Relaxed structures: BeSe

In BeSe, every Se atom was replaced by S or Te. Each began in the structure of BeSe, and the atoms and the lattice relaxed within its symmetry.

BeS (P-3m1), relaxed in r2SCAN+D3(BJ) (VASP):
{"group": "P-3m1", "cell": {"a": 3.458, "c": 6.018}, "sites": [["Be", "2d", "1/3", "2/3", 0.3661], ["S", "2d", "1/3", "2/3", 0.7312]]}

BeS (P-3m1), relaxed in r2SCAN+rVV10 (VASP):
{"group": "P-3m1", "cell": {"a": 3.47, "c": 6.068}, "sites": [["Be", "2d", "1/3", "2/3", 0.3664], ["S", "2d", "1/3", "2/3", 0.7298]]}

BeS (P-3m1), held on the lattice of BeSe, relaxed in r2SCAN+D3(BJ) (VASP):
{"group": "P-3m1", "cell": {"a": 3.638, "c": 6.375}, "sites": [["Be", "2d", "1/3", "2/3", 0.6289], ["S", "2d", "1/3", "2/3", 0.2877]]}

BeS (P-3m1), held on the lattice of BeSe, relaxed in rev-vdW-DF2 (VASP):
{"group": "P-3m1", "cell": {"a": 3.648, "c": 6.37}, "sites": [["Be", "2d", "1/3", "2/3", 0.3702], ["S", "2d", "1/3", "2/3", 0.7137]]}

BeS (P-3m1), held on the lattice of BeSe, relaxed in LDA (GPAW):
{"group": "P-3m1", "cell": {"a": 3.594, "c": 6.252}, "sites": [["Be", "2d", "1/3", "2/3", 0.6299], ["S", "2d", "1/3", "2/3", 0.2841]]}

BeS (P-3m1), held on the lattice of BeSe, relaxed in r2SCAN+rVV10 (VASP):
{"group": "P-3m1", "cell": {"a": 3.649, "c": 6.412}, "sites": [["Be", "2d", "1/3", "2/3", 0.3715], ["S", "2d", "1/3", "2/3", 0.7112]]}
